Computed properties of MgZnGa (F-43m)

The starting structure is a calculated one from the Alexandria database (agm001238446).

Structure relaxed by r2SCAN in our DFT code. Relaxed separately: the hybrid HSE06 (our DFT code).

Computing times, on virtual CPUs of a shared Intel Xeon server
Method | k-points | One run
r2SCAN (our DFT code) | 12×12×12 | 31 s on 1 CPU
r2SCAN+rVV10 (VASP) | 12×12×12 | not given
HSE06 (our DFT code) | 10×10×10 | 49 s on 4 CPUs
RPA@r2SCAN (VASP) | n/a | not given
One run is the wall time to compute the 3-atom cell from scratch, at fixed geometry with those k-points, plus any analysis of its bands, orbitals and charges, which differs between methods. The RPA's time for a cell covers about twenty starts of its program, on the primitive cell and several k-meshes, which count as one run.

The plasma energy is the unscreened one, from the bands' slopes on the Fermi surface, which was sampled on a fine grid of its own, and not on the k-mesh. It is not the plasmon's energy, which is shifted by transitions between bands. Among metals that have been measured, Drude fits to optical data mostly come within 10% of such values for simple and noble metals. They are up to about 40% lower for transition metals and their compounds, and lower still for strongly correlated ones. The resistivity is only the part that phonons cause in a perfect, ordered crystal, by the Boltzmann equation with harmonic phonons and no thermal expansion. ABINIT's is scaled to our DFT code's PBEsol plasma energy. In tests, half of 74 compounds measured 1.1 to 2 times r2SCAN's value, or 1.2 to 2.1 times PBEsol's, in part from their defects. A quarter measured more, carbides often several times as much, and a few about a third less than was computed. HSE06 tends to make a metal's bands too wide and its moments too large, so a GGA is often nearer to measurement.

data_MgZnGa
_symmetry_space_group_name_H-M 'F-43m'
_symmetry_Int_Tables_number 216
_cell_length_a 6.083
_cell_length_b 6.083
_cell_length_c 6.083
_cell_angle_alpha 90
_cell_angle_beta 90
_cell_angle_gamma 90
loop_
_atom_site_label
_atom_site_fract_x
_atom_site_fract_y
_atom_site_fract_z
Mg1 0 0 0
Zn1 0.25 0.25 0.25
Ga1 0 0 0.5

Property | Method and value
Formation energy (eV/atom) | r2SCAN gives −0.077, HSE06 gives −0.039
Volume per atom (Å³) | r2SCAN gives 18.76, HSE06 gives 19.41
Resistivity from phonons at 300 K (mean over directions), in μΩ cm | r2SCAN gives 7.4
Drude plasma energy (mean over directions), in eV | r2SCAN gives 7.43

It has no band gap in r2SCAN, and the states at the Fermi level are mainly Ga p. It has none in HSE06 either. GAM in the program VASP disagrees on the formation energy, giving 0.285 eV/atom.

At 0 K, r2SCAN finds no imaginary vibration in a supercell of 192 atoms. The RPA's numerical error is about 5 meV per atom in a crystal with a clear gap and 15 in one without, or at times three times that, so it doesn't resolve smaller differences. In RPA@r2SCAN (VASP), at the r2SCAN geometry, this crystal's formation energy from the elements is −0.041 eV/atom.